Crystal record: ZrW2Te6 (P-31m)

This crystal was modelled from ZrTi2Te6 (P-31m) by replacing Ti by W.

Method
We optimised the atoms and lattice with plane-wave r2SCAN+rVV10 in VASP, keeping the symmetry. We then ran the hybrid HSE06 (VASP) on the result. For comparison we relaxed it with rev-vdW-DF2 (VASP) and LDA (GPAW).

Computing times, on virtual CPUs of a shared AMD EPYC server
Method | k-points | One run
r2SCAN+rVV10 (VASP) | 6×6×5 | not given
rev-vdW-DF2 (VASP) | 6×6×5 | not given
LDA (GPAW) | 6×6×5 | 2.2 min on 2 CPUs
HSE06 (VASP) | 6×6×6 | not given
One run is the wall time to compute the 9-atom cell from scratch, at fixed geometry with those k-points, plus any analysis of its bands, orbitals and charges, which differs between methods. HSE06 (VASP) takes its exact exchange from every second k-point along each axis.

A machine-learned potential finds that this structure, once disturbed, distorts and gains at least 54 meV per atom. HSE06 tends to make a metal's bands too wide and its moments too large, so a GGA is often nearer to measurement. The density of states is a broadened average over interpolated bands, and can be 20% or more from the value at the Fermi level itself.

Structure
{"space_group": "P-31m (No. 162)", "abc_angstrom": [6.368, 6.368, 7.028], "angles": [90, 90, 120], "sites": [["W", "2c", 0.3333, 0.6667, 0], ["Zr", "1a", 0, 0, 0], ["Te", "6k", 0, 0.3437, 0.2569]]}

Stability
At 0 K, rev-vdW-DF2 finds a vibration that is very soft or unstable.

Properties
Property | r2SCAN+rVV10 | HSE06 | rev-vdW-DF2 | LDA
Formation energy (eV/atom) | −0.231 | n/a | −0.181 | n/a
Volume per atom (Å³) | 27.42 | n/a | 26.82 | 24.95
Density of states within 0.4 eV of E_F (states/eV per atom) | 0.49 | 0.36 | 0.56 | 0.55

It has no band gap in r2SCAN+rVV10, and the states at the Fermi level are mainly W d and Te p. It has none in HSE06 either.